Relaxed structures: W3MoS8

One point defect at a time was put into W3MoS8: S-on-W antisite (site 2 of 3); W vacancy (site 3 of 3); Li interstitial. The perfect cell has 24 atoms. Its lattice was held, and the atoms relaxed.

A neutral S-on-W antisite (site 2 of 3) in W3MoS8 (Pmm2), 24-atom cell, relaxed in PBE+D3(BJ) (VASP):
{"group": "Amm2", "cell": {"a": 12.118, "b": 6.306, "c": 10.922}, "sites": [["Mo", "4d", 0, 0.2498, 0.4136], ["S", "2b", 0.5, 0, 0.398], ["S", "4c", 0.1294, 0, 0.3304], ["S", "4c", 0.1295, 0, 0.8308], ["S", "4c", 0.3706, 0, 0.6638], ["S", "4c", 0.3716, 0, 0.164], ["S", "8f", 0.1297, 0.2499, 0.0805], ["S", "8f", 0.37, 0.2427, 0.9134], ["W", "2a", 0, 0, 0.1642], ["W", "2a", 0, 0, 0.6642], ["W", "2b", 0.5, 0, 0.8291], ["W", "4e", 0.5, 0.2402, 0.0819]]}

A neutral W vacancy (site 3 of 3) in W3MoS8 (Pmm2), 24-atom cell, relaxed in PBE+D3(BJ) (VASP):
{"group": "Amm2", "cell": {"a": 12.118, "b": 6.306, "c": 10.922}, "sites": [["Mo", "2a", 0, 0, 0.1661], ["Mo", "2a", 0, 0, 0.6661], ["S", "4c", 0.1294, 0, 0.3332], ["S", "4c", 0.1296, 0, 0.8332], ["S", "4c", 0.3707, 0, 0.166], ["S", "4c", 0.3744, 0, 0.6667], ["S", "8f", 0.1296, 0.25, 0.0833], ["S", "8f", 0.3707, 0.2489, 0.9171], ["W", "2b", 0.5, 0, 0.8406], ["W", "4d", 0, 0.2499, 0.9171], ["W", "4e", 0.5, 0.2392, 0.0798]]}

A neutral Li interstitial in W3MoS8 (Pmm2), 24-atom cell, relaxed in PBE+D3(BJ) (VASP):
25
Lattice="-6.3057 0 0 3.1529 0 5.4611 0 12.1178 0" pbc="T T T"
W -4.746 0.128 0.034
W -1.56 0.128 0.034
W -4.712 6.049 0.045
W -1.594 6.049 0.045
S -3.153 4.456 0.946
S 0 4.477 0.946
S 0 7.621 0.92
S -3.153 7.652 0.946
S -4.704 10.671 1.844
S -1.601 10.671 1.844
S -4.729 1.695 1.858
S -1.576 1.695 1.858
W -3.153 6.049 2.746
Mo -3.153 0.124 2.782
Mo 0 0.124 2.762
W 0 6.048 2.766
Li 0 9.161 2.765
S -1.577 4.478 3.676
S 1.577 4.478 3.676
S -1.598 7.621 3.689
S 1.598 7.621 3.689
S -3.153 1.709 4.588
S 0 1.689 4.587
S -3.153 10.652 4.59
S 0 10.68 4.615
